Relaxed structures: K2Pb2Ge2O7

One point defect at a time was put into K2Pb2Ge2O7: O vacancy (2-fold site); O vacancy (4-fold site); Ge vacancy. The perfect cell has 26 atoms. Its lattice was held, and the atoms relaxed.

K2Pb2Ge2O7 (P-3), relaxed in SOGGA (VASP):
{"group": "P-3", "cell": {"a": 5.755, "c": 7.932}, "sites": [["Ge", "2c", 0, 0, 0.2249], ["K", "2d", "1/3", "2/3", 0.4249], ["O", "1a", 0, 0, 0], ["O", "6g", 0.11, 0.3289, 0.7079], ["Pb", "2d", "1/3", "2/3", 0.8829]]}

K2Pb2Ge2O7 (P-3), relaxed in LDA (CP2K):
{"group": "P-3", "cell": {"a": 5.659, "c": 7.749}, "sites": [["Ge", "2c", 0, 0, 0.2273], ["K", "2d", "1/3", "2/3", 0.4257], ["O", "1a", 0, 0, 0], ["O", "6g", 0.108, 0.3289, 0.7054], ["Pb", "2d", "1/3", "2/3", 0.8803]]}

A neutral O vacancy (2-fold site) in K2Pb2Ge2O7 (P-3), 26-atom cell, relaxed in HSE06 (our DFT code):
{"group": "P-3", "cell": {"a": 5.807, "c": 16.07}, "sites": [["Ge", "2c", 0, 0, 0.0823], ["Ge", "2c", 0, 0, 0.3883], ["K", "2d", "1/3", "2/3", 0.279], ["K", "2d", "1/3", "2/3", 0.7992], ["O", "1b", 0, 0, 0.5], ["O", "6g", 0.1001, 0.7776, 0.6458], ["O", "6g", 0.1044, 0.785, 0.1238], ["Pb", "2d", "1/3", "2/3", 0.0448], ["Pb", "2d", "1/3", "2/3", 0.5638]]}

A neutral O vacancy (2-fold site) in K2Pb2Ge2O7 (P-3), 26-atom cell, relaxed in PBEsol (our DFT code):
{"group": "P-3", "cell": {"a": 5.762, "c": 15.952}, "sites": [["Ge", "2c", 0, 0, 0.0825], ["Ge", "2c", 0, 0, 0.3868], ["K", "2d", "1/3", "2/3", 0.2765], ["K", "2d", "1/3", "2/3", 0.7974], ["O", "1b", 0, 0, 0.5], ["O", "6g", 0.0927, 0.7677, 0.6478], ["O", "6g", 0.0938, 0.7729, 0.1251], ["Pb", "2d", "1/3", "2/3", 0.043], ["Pb", "2d", "1/3", "2/3", 0.5626]]}

A neutral O vacancy (2-fold site) in K2Pb2Ge2O7 (P-3), 26-atom cell, relaxed in r2SCAN (our DFT code):
{"group": "P-3", "cell": {"a": 5.785, "c": 15.832}, "sites": [["Ge", "2c", 0, 0, 0.0834], ["Ge", "2c", 0, 0, 0.3865], ["K", "2d", "1/3", "2/3", 0.2771], ["K", "2d", "1/3", "2/3", 0.7974], ["O", "1b", 0, 0, 0.5], ["O", "6g", 0.1034, 0.7786, 0.6479], ["O", "6g", 0.1087, 0.7874, 0.1261], ["Pb", "2d", "1/3", "2/3", 0.0436], ["Pb", "2d", "1/3", "2/3", 0.5623]]}

A neutral O vacancy (2-fold site) in K2Pb2Ge2O7 (P-3), 26-atom cell, relaxed in SOGGA (VASP):
{"group": "P-3", "cell": {"a": 5.755, "c": 15.865}, "sites": [["Ge", "2c", 0, 0, 0.0825], ["Ge", "2c", 0, 0, 0.3866], ["K", "2d", "1/3", "2/3", 0.2768], ["K", "2d", "1/3", "2/3", 0.7982], ["O", "1b", 0, 0, 0.5], ["O", "6g", 0.098, 0.772, 0.6482], ["O", "6g", 0.1027, 0.7804, 0.1255], ["Pb", "2d", "1/3", "2/3", 0.0421], ["Pb", "2d", "1/3", "2/3", 0.562]]}

A neutral O vacancy (2-fold site) in K2Pb2Ge2O7 (P-3), 26-atom cell, relaxed in LDA (CP2K):
{"group": "P-3", "cell": {"a": 5.659, "c": 15.498}, "sites": [["Ge", "2c", 0, 0, 0.0842], ["Ge", "2c", 0, 0, 0.3854], ["K", "2d", "1/3", "2/3", 0.2755], ["K", "2d", "1/3", "2/3", 0.7963], ["O", "1b", 0, 0, 0.5], ["O", "6g", 0.0969, 0.7706, 0.6495], ["O", "6g", 0.0993, 0.7766, 0.1272], ["Pb", "2d", "1/3", "2/3", 0.0442], ["Pb", "2d", "1/3", "2/3", 0.5632]]}

A neutral O vacancy (4-fold site) in K2Pb2Ge2O7 (P-3), 26-atom cell, relaxed in HSE06 (our DFT code):
25
Lattice="-5.807 0 0 2.9035 5.029 0 0 0 -16.0696" pbc="T T T"
O -2.906 4.536 -16.065
Pb -2.877 1.562 -15.102
Ge -2.899 4.834 -14.315
O -1.556 0.39 -13.784
O -4.559 0.936 -13.833
O -2.599 3.225 -13.678
K 0.027 3.243 -12.684
K -2.882 1.633 -11.469
O -0.292 1.677 -10.358
O 1.684 3.968 -10.281
O -1.306 4.535 -10.301
Ge 0.025 0.056 -9.791
Pb 0.014 3.376 -8.994
O 0.028 0.18 -8.007
Pb -2.899 1.816 -7.048
Ge 0.017 0.152 -6.228
O -1.528 0.758 -5.691
O -4.5 1.185 -5.667
O -2.634 3.535 -5.715
K 0.002 3.622 -4.694
K -2.894 1.868 -3.39
O -1.478 4.136 -2.364
O 1.511 4.107 -2.371
Ge 0.006 0.069 -1.763
Pb 0.012 3.302 -1.007

A neutral O vacancy (4-fold site) in K2Pb2Ge2O7 (P-3), 26-atom cell, relaxed in PBEsol (our DFT code):
25
Lattice="-5.7616 0 0 2.8808 4.9897 0 0 0 -15.9521" pbc="T T T"
Pb -2.842 1.565 -15.031
Ge -2.886 4.796 -14.208
O -4.555 1 -13.757
O -1.582 0.359 -13.658
O -2.533 3.194 -13.551
K 0.024 3.21 -12.576
K -2.868 1.615 -11.401
O -0.339 1.651 -10.332
O -1.261 4.506 -10.256
O 1.702 3.845 -10.173
Ge -5.73 0.042 -9.729
Pb -0.009 3.305 -8.894
O 0.089 0.306 -7.946
Pb -2.892 1.773 -7.02
Ge 0.024 0.155 -6.159
O -2.555 3.488 -5.679
O -1.551 0.709 -5.621
O -4.471 1.218 -5.559
K -0.002 3.576 -4.65
K -2.87 1.844 -3.36
O -1.453 4.146 -2.383
O 1.487 4.103 -2.405
Ge -0.001 0.099 -1.752
Pb 0.017 3.32 -0.972
O -2.919 4.414 -0.006

A neutral O vacancy (4-fold site) in K2Pb2Ge2O7 (P-3), 26-atom cell, relaxed in r2SCAN (our DFT code):
25
Lattice="-5.7847 0 0 2.8923 5.0097 0 0 0 -15.8315" pbc="T T T"
Pb -2.861 1.592 -14.907
Ge -2.884 4.85 -14.084
O -1.544 0.446 -13.552
O -4.519 0.958 -13.602
O -2.602 3.236 -13.45
K 0.028 3.253 -12.497
K -2.877 1.622 -11.295
O -0.276 1.662 -10.231
O 1.648 3.946 -10.169
O -1.31 4.468 -10.188
Ge 0.018 0.033 -9.674
Pb 0.008 3.346 -8.838
O 0.028 0.145 -7.888
Pb -2.89 1.778 -6.965
Ge 0.014 0.119 -6.107
O -1.518 0.762 -5.571
O -2.66 3.478 -5.594
O -4.46 1.131 -5.55
K 0.005 3.564 -4.639
K -2.879 1.815 -3.316
O 1.503 4.132 -2.371
O -1.459 4.162 -2.362
Ge 0.011 0.112 -1.765
Pb 0.019 3.329 -0.973
O -2.894 4.537 -0.004

A neutral O vacancy (4-fold site) in K2Pb2Ge2O7 (P-3), 26-atom cell, relaxed in SOGGA (VASP):
25
Lattice="-5.7547 0 0 2.8774 4.9838 0 0 0 -15.8648" pbc="T T T"
Pb -2.833 1.579 -14.96
Ge -2.883 4.808 -14.126
O -4.539 1.006 -13.685
O -1.575 0.39 -13.575
O -2.538 3.205 -13.476
K 0.029 3.218 -12.517
K -2.862 1.613 -11.332
O -0.323 1.649 -10.277
O 1.687 3.851 -10.151
O -1.26 4.489 -10.196
Ge -5.727 0.034 -9.684
Pb 0.005 3.299 -8.843
O 0.041 0.257 -7.903
Pb -2.876 1.763 -6.985
Ge 0.022 0.139 -6.119
O -1.543 0.707 -5.575
O -2.556 3.47 -5.635
O -4.461 1.202 -5.541
K 0.003 3.547 -4.632
K -2.864 1.813 -3.32
O 1.488 4.101 -2.396
O -1.443 4.17 -2.365
Ge -0.005 0.111 -1.747
Pb 0.021 3.325 -0.956
O -2.936 4.427 -0.008

A neutral O vacancy (4-fold site) in K2Pb2Ge2O7 (P-3), 26-atom cell, relaxed in LDA (CP2K):
25
Lattice="-5.6587 0 0 2.8294 4.9006 0 0 0 -15.4985" pbc="T T T"
Pb -2.776 1.553 -14.593
Ge -2.818 4.744 -13.779
O -4.437 0.991 -13.327
O -1.53 0.408 -13.235
O -2.492 3.16 -13.152
K 0.035 3.175 -12.221
K -2.816 1.585 -11.071
O -0.314 1.619 -10.046
O 1.634 3.797 -9.953
O -1.254 4.39 -9.998
Ge -5.639 0.023 -9.482
Pb -0.004 3.253 -8.66
O 0.052 0.195 -7.72
Pb -2.837 1.737 -6.806
Ge 0.014 0.123 -5.96
O -2.554 3.398 -5.462
O -1.517 0.713 -5.432
O -4.38 1.153 -5.393
K 0.001 3.484 -4.534
K -2.819 1.776 -3.245
O 1.456 4.044 -2.361
O -1.417 4.096 -2.345
Ge -0.001 0.121 -1.735
Pb 0.013 3.265 -0.958
O -2.859 4.396 -0.007
